Relaxed structures: TaNbO5

One point defect at a time was put into TaNbO5: O vacancy (site 1 of 5); Ta vacancy; Li interstitial. The perfect cell has 28 atoms. Its lattice was held, and the atoms relaxed.

A neutral O vacancy (site 1 of 5) in TaNbO5 (Pm), 28-atom cell, spin-polarized, relaxed in PBE (VASP):
27
Lattice="0 -7.7634 0 2.0118 -3.8817 6.5715 -7.7323 3.8817 0.0277" pbc="T T T"
O -4.84 -3.906 0.886
O -0.96 -3.815 0.859
O -0.96 -0.067 0.859
O -4.84 0.025 0.886
O -2.841 -5.823 1.234
O -6.818 -1.941 1.215
Ta -6.753 -3.876 1.427
Ta -2.897 -3.879 1.382
O -2.936 -1.941 1.398
Ta -6.753 -0.005 1.427
Ta -2.897 -0.003 1.382
O -6.77 1.941 1.6
O -2.872 -7.707 3.291
O -2.872 -3.938 3.291
O -6.711 -3.653 3.352
O -6.711 -0.229 3.352
O 1.075 -9.704 5.136
Nb 1.043 -7.865 5.211
Nb -2.835 -7.763 5.204
Nb -2.835 -3.883 5.204
Nb 1.043 -3.78 5.211
O -2.675 -1.941 5.207
O -2.985 -5.823 5.287
O -0.851 -7.601 5.695
O -0.851 -4.044 5.695
O -4.802 -3.674 5.736
O -4.802 -0.207 5.736

A neutral Li interstitial in TaNbO5 (Pm), 28-atom cell, relaxed in PBE (VASP):
29
Lattice="0 -7.7634 0 2.0118 -3.8817 6.5715 -7.7323 3.8817 0.0277" pbc="T T T"
O -4.778 -3.893 0.898
O -0.911 -3.887 0.865
O -4.778 0.011 0.898
O -0.911 0.005 0.865
Ta -6.697 -3.911 1.344
Ta -6.697 0.029 1.344
O -2.838 -5.823 1.35
Ta -2.841 -3.883 1.37
O -6.716 -1.941 1.447
O -2.856 -1.941 1.357
Ta -2.841 0.002 1.37
O -6.76 1.941 1.397
O -2.814 -7.761 3.296
O -6.597 -3.851 3.304
O -2.814 -3.884 3.296
Li -6.365 -1.941 3.311
O -6.597 -0.031 3.304
O 1.081 -9.704 5.201
Nb -2.773 -7.761 5.19
Nb 1.078 -7.794 5.219
O -2.763 -5.823 5.248
O 1.122 -5.823 5.159
Nb -2.773 -3.884 5.19
Nb 1.078 -3.851 5.219
O -2.786 -1.941 5.241
O -0.837 -7.761 5.735
O -0.837 -3.885 5.735
O -4.705 -7.749 5.779
O -4.705 -3.896 5.779
